Relaxed structures: RuPt

One point defect at a time was put into RuPt: Ru vacancy; Pt vacancy; Ru-on-Pt antisite. The perfect cell has 36 atoms. Its lattice was held, and the atoms relaxed.

RuPt (P4/nmm), relaxed in r2SCAN:
{"group": "P4/nmm", "origin": 2, "cell": {"a": 2.712, "c": 7.822}, "sites": [["Pt", "2c", 0.25, 0.25, 0.3657], ["Ru", "2c", 0.25, 0.25, 0.8888]]}

A neutral Ru vacancy in RuPt (P4/nmm), 36-atom cell, relaxed in r2SCAN:
{"group": "P4mm", "cell": {"a": 8.137, "c": 7.822}, "sites": [["Pt", "1a", 0, 0, 0.3723], ["Pt", "1b", 0.5, 0.5, 0.6318], ["Pt", "4d", 0.1686, 0.1686, 0.6373], ["Pt", "4d", 0.3363, 0.3363, 0.3594], ["Pt", "4e", 0, 0.3335, 0.3661], ["Pt", "4f", 0.1667, 0.5, 0.6335], ["Ru", "1a", 0, 0, 0.8883], ["Ru", "4d", 0.1672, 0.1672, 0.1107], ["Ru", "4d", 0.3364, 0.3364, 0.8915], ["Ru", "4e", 0, 0.3336, 0.8889], ["Ru", "4f", 0.1644, 0.5, 0.1112]]}

A neutral Ru vacancy in RuPt (P4/nmm), 36-atom cell, relaxed in PBEsol:
{"group": "P4mm", "cell": {"a": 8.099, "c": 7.772}, "sites": [["Pt", "1a", 0, 0, 0.3719], ["Pt", "1b", 0.5, 0.5, 0.6319], ["Pt", "4d", 0.1685, 0.1685, 0.6367], ["Pt", "4d", 0.3361, 0.3361, 0.36], ["Pt", "4e", 0, 0.3334, 0.3665], ["Pt", "4f", 0.1669, 0.5, 0.6332], ["Ru", "1a", 0, 0, 0.8867], ["Ru", "4d", 0.1671, 0.1671, 0.112], ["Ru", "4d", 0.3361, 0.3361, 0.8904], ["Ru", "4e", 0, 0.3337, 0.8877], ["Ru", "4f", 0.1644, 0.5, 0.1127]]}

A neutral Pt vacancy in RuPt (P4/nmm), 36-atom cell, relaxed in r2SCAN:
{"group": "P4mm", "cell": {"a": 8.137, "c": 7.822}, "sites": [["Pt", "1a", 0, 0, 0.3622], ["Pt", "4d", 0.1679, 0.1679, 0.6338], ["Pt", "4d", 0.3353, 0.3353, 0.3692], ["Pt", "4e", 0, 0.3339, 0.3676], ["Pt", "4f", 0.1782, 0.5, 0.6346], ["Ru", "1a", 0, 0, 0.8884], ["Ru", "1b", 0.5, 0.5, 0.1128], ["Ru", "4d", 0.1677, 0.1677, 0.1093], ["Ru", "4d", 0.3338, 0.3338, 0.8881], ["Ru", "4e", 0, 0.3356, 0.8859], ["Ru", "4f", 0.1656, 0.5, 0.112]]}

A neutral Pt vacancy in RuPt (P4/nmm), 36-atom cell, relaxed in PBEsol:
{"group": "P4mm", "cell": {"a": 8.099, "c": 7.772}, "sites": [["Pt", "1a", 0, 0, 0.363], ["Pt", "4d", 0.1678, 0.1678, 0.6336], ["Pt", "4d", 0.3352, 0.3352, 0.3693], ["Pt", "4e", 0, 0.3338, 0.3678], ["Pt", "4f", 0.1773, 0.5, 0.6339], ["Ru", "1a", 0, 0, 0.8876], ["Ru", "1b", 0.5, 0.5, 0.1138], ["Ru", "4d", 0.1677, 0.1677, 0.1106], ["Ru", "4d", 0.3338, 0.3338, 0.8869], ["Ru", "4e", 0, 0.3354, 0.8851], ["Ru", "4f", 0.166, 0.5, 0.113]]}

A neutral Ru-on-Pt antisite in RuPt (P4/nmm), 36-atom cell, relaxed in r2SCAN:
{"group": "P4mm", "cell": {"a": 8.137, "c": 7.822}, "sites": [["Pt", "1a", 0, 0, 0.3646], ["Pt", "4d", 0.1665, 0.1665, 0.6344], ["Pt", "4d", 0.3344, 0.3344, 0.3687], ["Pt", "4e", 0, 0.3335, 0.3655], ["Pt", "4f", 0.1689, 0.5, 0.634], ["Ru", "1a", 0, 0, 0.8884], ["Ru", "1b", 0.5, 0.5, 0.1129], ["Ru", "1b", 0.5, 0.5, 0.6389], ["Ru", "4d", 0.1657, 0.1657, 0.1107], ["Ru", "4d", 0.3377, 0.3377, 0.886], ["Ru", "4e", 0, 0.3342, 0.8879], ["Ru", "4f", 0.1669, 0.5, 0.1116]]}

A neutral Ru-on-Pt antisite in RuPt (P4/nmm), 36-atom cell, relaxed in PBEsol:
{"group": "P4mm", "cell": {"a": 8.099, "c": 7.772}, "sites": [["Pt", "1a", 0, 0, 0.3652], ["Pt", "4d", 0.1665, 0.1665, 0.6341], ["Pt", "4d", 0.3344, 0.3344, 0.3688], ["Pt", "4e", 0, 0.3335, 0.3659], ["Pt", "4f", 0.1689, 0.5, 0.6337], ["Ru", "1a", 0, 0, 0.8875], ["Ru", "1b", 0.5, 0.5, 0.1136], ["Ru", "1b", 0.5, 0.5, 0.6372], ["Ru", "4d", 0.1659, 0.1659, 0.1121], ["Ru", "4d", 0.3371, 0.3371, 0.8849], ["Ru", "4e", 0, 0.3341, 0.8869], ["Ru", "4f", 0.1669, 0.5, 0.1127]]}
